Crystal record: Ba4Sn11Ge (Imm2)

This crystal was derived from BaGe3 (I4/mmm) by replacing 91.7% of the Ge by Sn in an ordered pattern.

How was it computed?
We optimised the atoms and lattice with plane-wave r2SCAN, keeping the symmetry. For comparison we relaxed it with PBEsol and the machine-learned potential MACE-MPA-0.

Computing times, on virtual CPUs of a shared Intel Xeon server
Method | k-points | One run
r2SCAN | 5×5×5 | 4 min on 2 CPUs
PBEsol | 5×5×5 | 4.6 min on 1 CPU
r2SCAN+SOC | 5×5×5 | 3.8 min on 6 CPUs
MACE-MPA-0 | n/a | under 1 s on 1 CPU
One run is the wall time to compute the 16-atom cell from scratch, at fixed geometry with those k-points, plus any analysis of its bands, orbitals and charges, which differs between methods.

The density of states is a broadened average over interpolated bands, and can be 20% or more from the value at the Fermi level itself.

Where are the atoms?
data_Ba4Sn11Ge
_symmetry_space_group_name_H-M 'Imm2'
_symmetry_Int_Tables_number 44
_cell_length_a 8.562
_cell_length_b 13.496
_cell_length_c 8.63
_cell_angle_alpha 90
_cell_angle_beta 90
_cell_angle_gamma 90
loop_
_atom_site_label
_atom_site_fract_x
_atom_site_fract_y
_atom_site_fract_z
Sn1 0.3317 0 0.9992
Sn2 0 0 0.651
Ge1 0 0 0.334
Sn3 0.3144 0.1096 0.32
Sn4 0.1819 0.3887 0.1821
Ba1 0 0.2492 0.4994
Ba2 0 0.1678 0.0047

What does the calculation predict?
Property | Method and value
Formation energy (eV/atom) | r2SCAN gives −0.457, PBEsol gives −0.505, MACE-MPA-0 gives −0.415
Volume per atom (Å³) | r2SCAN gives 31.16, PBEsol gives 29.66, MACE-MPA-0 gives 31.92
Bulk modulus (GPa) | r2SCAN gives 39, PBEsol gives 42, MACE-MPA-0 gives 36
Density of states within 0.4 eV of E_F (states/eV per atom) | r2SCAN gives 0.45, PBEsol gives 0.47
Shear modulus (GPa) | r2SCAN gives 24, PBEsol gives 26, MACE-MPA-0 gives 17

It has no band gap in r2SCAN, and the states at the Fermi level are mainly Sn p.

What is known of its stability?
At 0 K, PBEsol finds no imaginary vibration at the zone centre. Its r2SCAN energy of mixing from BaGe3 and BaSn3 in the I4/mmm structure is +5 meV/atom.